Computed properties of YIn2GaO6 (P-6m2)

YIn2GaO6 was built from ScIn2GaO6 (P-6m2; itself made from InGaO3 by substitution) by replacing Sc by Y.

The geometry is from PBE (our DFT code, 420 eV cutoff) under symmetry constraints. Single-point runs followed with G0W0@PBE (VASP) and the hybrid HSE06 (VASP). Values from the machine-learned potential MACE-MPA-0 follow a separate relaxation.

Computing times, on virtual CPUs of a shared Intel Xeon (Granite Rapids) server
Method | k-points | One run
PBE (our DFT code) | 9×9×2 | 56 s on 1 CPU
HSE06 (VASP) | 5×5×1 | not given
G0W0@PBE (VASP) | 4×4×1 | not given
MACE-MPA-0 | n/a | under 1 s on 1 CPU
One run is the wall time to compute the 10-atom cell from scratch, at fixed geometry with those k-points, plus any analysis of its bands, orbitals and charges, which differs between methods.

The G0W0@PBE gap is rough, as its k-mesh is coarse.

The crystal is hexagonal (P-6m2). Its primitive cell in POSCAR format:
YIn2GaO6
1.0
3.5471 0 0
-1.7735 3.0718 0
0 0 12.4417
O Y Ga In
6 1 1 2
Direct
0.3333 0.6667 0.155
0.6667 0.3333 0.6854
0.6667 0.3333 0.3146
0.3333 0.6667 0.845
0 0 0
0 0 0.5
0.6667 0.3333 0.5
0.3333 0.6667 0
0 0 0.2313
0 0 0.7687

Y has 5 O at 2.05 to 2.31 Å; In has 6 O at 2.26 to 2.29 Å; Ga has 5 O at 1.93 to 2.05 Å.

At 0 K, PBE finds no imaginary vibration at the zone centre.

Property | Method and value
Band gap (eV) | PBE gives 1.31, G0W0@PBE gives 2.32, HSE06 gives 2.82
Formation energy (eV/atom) | PBE gives −1.993, MACE-MPA-0 gives −2.173
Volume per atom (Å³) | PBE gives 13.56, MACE-MPA-0 gives 13.64
Bulk modulus (GPa) | PBE gives 142, MACE-MPA-0 gives 146
Harmonic-mean electron mass (m_e) | PBE gives 0.211
Shear modulus (GPa) | PBE gives 45, MACE-MPA-0 gives 47
Debye temperature from elasticity (K) | PBE gives 387, MACE-MPA-0 gives 395

In PBE the gap is indirect; the valence edge is mainly O p; the conduction edge is mainly In s and O s.